Relaxed structures: IrNiSi

Hydrostatic pressure was applied to IrNiSi. The atoms and the lattice relaxed at each pressure.

IrNiSi (P4/nmm), relaxed in BEEF-vdW (VASP):
{"group": "P4/nmm", "origin": 2, "cell": {"a": 3.538, "c": 6.065}, "sites": [["Ir", "2c", 0.25, 0.25, 0.6451], ["Ni", "2a", 0.25, 0.75, 0], ["Si", "2c", 0.25, 0.25, 0.2548]]}

IrNiSi (P4/nmm), at 1.5 GPa, relaxed in r2SCAN (VASP):
{"group": "P4/nmm", "origin": 2, "cell": {"a": 3.503, "c": 5.972}, "sites": [["Ir", "2c", 0.25, 0.25, 0.6464], ["Ni", "2a", 0.25, 0.75, 0], ["Si", "2c", 0.25, 0.25, 0.2539]]}

IrNiSi (P4/nmm), at 1.5 GPa, relaxed in PBEsol (VASP):
{"group": "P4/nmm", "origin": 2, "cell": {"a": 3.492, "c": 5.967}, "sites": [["Ir", "2c", 0.25, 0.25, 0.6466], ["Ni", "2a", 0.25, 0.75, 0], ["Si", "2c", 0.25, 0.25, 0.2539]]}

IrNiSi (P4/nmm), at 1.5 GPa, relaxed in BEEF-vdW (VASP):
{"group": "P4/nmm", "origin": 2, "cell": {"a": 3.529, "c": 6.056}, "sites": [["Ir", "2c", 0.25, 0.25, 0.6451], ["Ni", "2a", 0.25, 0.75, 0], ["Si", "2c", 0.25, 0.25, 0.2547]]}

IrNiSi (P4/nmm), at 3 GPa, relaxed in r2SCAN (VASP):
{"group": "P4/nmm", "origin": 2, "cell": {"a": 3.496, "c": 5.964}, "sites": [["Ir", "2c", 0.25, 0.25, 0.6464], ["Ni", "2a", 0.25, 0.75, 0], ["Si", "2c", 0.25, 0.25, 0.2538]]}

IrNiSi (P4/nmm), at 3 GPa, relaxed in PBEsol (VASP):
{"group": "P4/nmm", "origin": 2, "cell": {"a": 3.485, "c": 5.959}, "sites": [["Ir", "2c", 0.25, 0.25, 0.6465], ["Ni", "2a", 0.25, 0.75, 0], ["Si", "2c", 0.25, 0.25, 0.2538]]}

IrNiSi (P4/nmm), at 3 GPa, relaxed in BEEF-vdW (VASP):
{"group": "P4/nmm", "origin": 2, "cell": {"a": 3.52, "c": 6.046}, "sites": [["Ir", "2c", 0.25, 0.25, 0.6451], ["Ni", "2a", 0.25, 0.75, 0], ["Si", "2c", 0.25, 0.25, 0.2546]]}

IrNiSi (P4/nmm), at 6 GPa, relaxed in r2SCAN (VASP):
{"group": "P4/nmm", "origin": 2, "cell": {"a": 3.481, "c": 5.949}, "sites": [["Ir", "2c", 0.25, 0.25, 0.6463], ["Ni", "2a", 0.25, 0.75, 0], ["Si", "2c", 0.25, 0.25, 0.2536]]}

IrNiSi (P4/nmm), at 6 GPa, relaxed in PBEsol (VASP):
{"group": "P4/nmm", "origin": 2, "cell": {"a": 3.471, "c": 5.943}, "sites": [["Ir", "2c", 0.25, 0.25, 0.6465], ["Ni", "2a", 0.25, 0.75, 0], ["Si", "2c", 0.25, 0.25, 0.2536]]}

IrNiSi (P4/nmm), at 6 GPa, relaxed in BEEF-vdW (VASP):
{"group": "P4/nmm", "origin": 2, "cell": {"a": 3.505, "c": 6.029}, "sites": [["Ir", "2c", 0.25, 0.25, 0.6451], ["Ni", "2a", 0.25, 0.75, 0], ["Si", "2c", 0.25, 0.25, 0.2544]]}
